Pb4Sn2SeTe5 (P3m1)

The starting structure is that of PbTe (Fm-3m), with 1/6 of the Te replaced by Se and 1/3 of the Pb replaced by Sn in one ordered arrangement.

How was it computed?
We optimised the atoms and lattice with plane-wave PBEsol in our DFT code, keeping the symmetry. We then ran the hybrid HSE06 (our DFT code) and r2SCAN (GPAW) on the result. For comparison we relaxed it with the machine-learned potential MACE-MPA-0.

Computing times, on virtual CPUs of a shared AMD EPYC server
Method | k-points | One run
PBEsol (our DFT code) | 8×8×2 | 90 s on 1 CPU
r2SCAN (GPAW) | 8×8×2 | not given
r2SCANh (our DFT code) | 4×4×1 | 81 s on 2 CPUs
HSE06 (our DFT code) | 8×8×2 | 2.8 min on 12 CPUs
MACE-MPA-0 | n/a | under 1 s on 1 CPU
One run is the wall time to compute the 12-atom cell from scratch, at fixed geometry with those k-points, plus any analysis of its bands, orbitals and charges, which differs between methods.

Spin-orbit coupling is left out of the properties listed below, though the crystal holds Pb and Te.

What does the calculation predict?
Band gap (eV): PBEsol gives 0.29, HSE06 gives 0.64, r2SCAN gives 0.52
Formation energy (eV/atom): PBEsol gives −0.368, MACE-MPA-0 gives −0.408
Volume per atom (Å³): PBEsol gives 31.75, MACE-MPA-0 gives 33.69
Bulk modulus (GPa): MACE-MPA-0 gives 36

The PBEsol gap is so narrow that the bands may be crossed or inverted. LMBJ in the program VASP has no result, as it failed a test of convergence.

What is known of its stability?
At 0 K, MACE-MPA-0 finds no imaginary vibration in a supercell of 48 atoms.

Where are the atoms?
The crystal is trigonal (P3m1). Its primitive cell in extended XYZ format, in Å:
12
Lattice="4.4767 0 0 -2.2383 3.8769 0 0 0 21.9544" pbc="T T T"
Se 0 2.585 3.55
Sn 2.238 1.292 2.009
Sn 0 0 16.537
Te 0 0 0.192
Te 2.238 1.292 7.13
Te 0 0 10.93
Te 0 2.585 14.74
Te 2.238 1.292 18.32
Pb 0 0 5.23
Pb 0 2.585 9.034
Pb 2.238 1.292 12.834
Pb 0 2.585 20.244